CsLiS (R-3m)

This crystal was modelled from CsRbS (R-3m) by replacing Rb by Li.

How was it computed?
Quantum ESPRESSO relaxed the cell in PBEsol, with GBRV 1.5 ultrasoft PBEsol pseudopotentials, cutoffs of 45 Ry for the orbitals and 360 Ry for the density, and Gaussian smearing of 0.02 eV. A copy was also relaxed with the hybrid HSE06 (VASP) and the machine-learned potential PET-OMAD-S.

Computing times, on virtual CPUs of a shared Intel Xeon server
Method | k-points | One run
PBEsol (Quantum ESPRESSO) | 6×6×6 | 2.1 min on 2 CPUs
r2SCAN (VASP) | 6×6×6 | not given
mBEEF (VASP) | 6×6×6 | not given
DSH (VASP) | 3×3×3 | not given
HSE06 (VASP) | 4×4×4 | not given
PET-OMAD-S | n/a | under 1 s on 1 CPU
One run is the wall time to compute the 6-atom cell from scratch, at fixed geometry with those k-points, plus any analysis of its bands, orbitals and charges, which differs between methods. One run of DSH (VASP) leaves out the run for its permittivity. Semilocal runs correct the energies, forces and stresses of HSE06 (VASP) for a coarse k-mesh, and a single run's time leaves them out.

An atom moved by 1.0 Å as the cell relaxed, so its bonds may not be those that it was built with. The cell's proportions changed by 50% as it relaxed. The formation energy's elemental references include the S8 molecule. The HSE06 k-mesh is coarse, which can put its gap about 0.05 eV off.

What does the calculation predict?
Property | PBEsol | HSE06 | PET-OMAD-S
Band gap (eV) | 1.29 | 1.87 | n/a
Formation energy (eV/atom) | −1.071 | −1.084 | −1.083
Volume per atom (Å³) | 30.16 | 32.35 | 31.19
Bulk modulus (GPa) | 6 | n/a | 16
Harmonic-mean electron mass (m_e) | 0.408 | n/a | n/a

In PBEsol the gap is nearly direct; the valence edge is mainly S p; the conduction edge is mainly Cs s and Cs p. The hybrid DSH in the program VASP disagrees on the band gap, giving 2.86 eV. mBEEF in the program VASP disagrees on the harmonic-mean electron mass, giving 0.595 m_e.

What is known of its stability?
At 0 K, PBEsol finds no imaginary vibration at the zone centre.

Where are the atoms?
data_CsLiS
_symmetry_space_group_name_H-M 'R-3m'
_symmetry_Int_Tables_number 166
_cell_length_a 4.385
_cell_length_b 4.385
_cell_length_c 32.601
_cell_angle_alpha 90
_cell_angle_beta 90
_cell_angle_gamma 120
loop_
_atom_site_label
_atom_site_fract_x
_atom_site_fract_y
_atom_site_fract_z
S1 0 0 0.284
Li1 0 0 0.3576
Cs1 0 0 0.1069